Relaxed structures: BaSrNb2O6

In BaSrNb2O6, one Nb atom in 6 was replaced by Fe or In. All runs used one cell of 30 atoms, in which the atoms and the lattice relaxed.

BaSrNb2O6 (I4/mmm), relaxed in LDA:
{"group": "I4/mmm", "cell": {"a": 5.674, "c": 8.036}, "sites": [["Ba", "2a", 0, 0, 0], ["Nb", "4d", 0, 0.5, 0.25], ["O", "4c", 0, 0.5, 0], ["O", "8f", 0.25, 0.25, 0.25], ["Sr", "2b", 0, 0, 0.5]]}

Fe substituting for Nb in BaSrNb2O6 (I4/mmm), 1 in 6, spin-polarized, relaxed in LDA:
{"group": "I-4m2", "cell": {"a": 5.653, "c": 24.056}, "sites": [["Ba", "2a", 0, 0, 0], ["Ba", "4e", 0, 0, 0.33], ["Fe", "2c", 0, 0.5, 0.25], ["Nb", "2d", 0, 0.5, 0.75], ["Nb", "4f", 0, 0.5, 0.0853], ["Nb", "4f", 0, 0.5, 0.5826], ["O", "4f", 0, 0.5, 0.0002], ["O", "4f", 0, 0.5, 0.1653], ["O", "4f", 0, 0.5, 0.6662], ["O", "8h", 0.2461, 0.2539, 0.75], ["O", "16j", 0.2485, 0.2491, 0.5825], ["Sr", "2b", 0, 0, 0.5], ["Sr", "4e", 0, 0, 0.1753]]}

In substituting for Nb in BaSrNb2O6 (I4/mmm), 1 in 6, relaxed in LDA:
{"group": "I-4m2", "cell": {"a": 5.698, "c": 24.246}, "sites": [["Ba", "2a", 0, 0, 0], ["Ba", "4e", 0, 0, 0.3334], ["In", "2c", 0, 0.5, 0.25], ["Nb", "2d", 0, 0.5, 0.75], ["Nb", "4f", 0, 0.5, 0.0821], ["Nb", "4f", 0, 0.5, 0.5824], ["O", "4f", 0, 0.5, 0.1635], ["O", "4f", 0, 0.5, 0.5005], ["O", "4f", 0, 0.5, 0.6671], ["O", "8h", 0.2414, 0.2586, 0.75], ["O", "16j", 0.2495, 0.2496, 0.5823], ["Sr", "2b", 0, 0, 0.5], ["Sr", "4e", 0, 0, 0.1674]]}
